Relaxed structures: YScAlN3

In YScAlN3, every Al atom was replaced by B, Ga or In. Each began in the structure of YScAlN3, and the atoms and the lattice relaxed within its symmetry.

YScAlN3 (Imm2), unstable to distortion according to a learned potential, relaxed in r2SCAN (VASP):
{"group": "Imm2", "cell": {"a": 3.152, "b": 4.659, "c": 9.499}, "sites": [["Al", "2a", 0, 0, 0.3313], ["N", "2b", 0, 0.5, 0.3229], ["N", "2b", 0, 0.5, 0.6882], ["N", "2b", 0, 0.5, 0.9885], ["Sc", "2a", 0, 0, 0.6687], ["Y", "2a", 0, 0, 0.0004]]}

YScBN3 (Imm2), unstable to distortion according to a learned potential, relaxed in r2SCAN (VASP):
{"group": "Imm2", "cell": {"a": 3.106, "b": 3.833, "c": 11.97}, "sites": [["B", "2a", 0, 0, 0.2788], ["N", "2b", 0, 0.5, 0.0489], ["N", "2b", 0, 0.5, 0.315], ["N", "2b", 0, 0.5, 0.744], ["Sc", "2a", 0, 0, 0.6666], ["Y", "2a", 0, 0, 0.9467]]}

YScGaN3 (Imm2), unstable to distortion according to a learned potential, relaxed in r2SCAN (VASP):
{"group": "Imm2", "cell": {"a": 3.209, "b": 4.693, "c": 9.555}, "sites": [["Ga", "2a", 0, 0, 0.3298], ["N", "2b", 0, 0.5, 0.3233], ["N", "2b", 0, 0.5, 0.6834], ["N", "2b", 0, 0.5, 0.9977], ["Sc", "2a", 0, 0, 0.6679], ["Y", "2a", 0, 0, 0.9979]]}

YScInN3 (Imm2), relaxed in r2SCAN (VASP):
{"group": "Imm2", "cell": {"a": 3.327, "b": 4.728, "c": 9.892}, "sites": [["In", "2a", 0, 0, 0.331], ["N", "2b", 0, 0.5, 0.0102], ["N", "2b", 0, 0.5, 0.3245], ["N", "2b", 0, 0.5, 0.6688], ["Sc", "2a", 0, 0, 0.667], ["Y", "2a", 0, 0, 0.9986]]}

YScGaN3 (Imm2), held on the lattice of YScAlN3, relaxed in r2SCAN (VASP):
{"group": "Imm2", "cell": {"a": 3.152, "b": 4.659, "c": 9.5}, "sites": [["Ga", "2a", 0, 0, 0.3306], ["N", "2b", 0, 0.5, 0.323], ["N", "2b", 0, 0.5, 0.6837], ["N", "2b", 0, 0.5, 0.9965], ["Sc", "2a", 0, 0, 0.6679], ["Y", "2a", 0, 0, 0.9983]]}

YScGaN3 (Imm2), held on the lattice of YScAlN3, relaxed in PBEsol (Quantum ESPRESSO):
{"group": "Imm2", "cell": {"a": 3.142, "b": 4.629, "c": 9.438}, "sites": [["Ga", "2a", 0, 0, 0.3303], ["N", "2b", 0, 0.5, 0.3228], ["N", "2b", 0, 0.5, 0.683], ["N", "2b", 0, 0.5, 0.9987], ["Sc", "2a", 0, 0, 0.6671], ["Y", "2a", 0, 0, 0.9981]]}
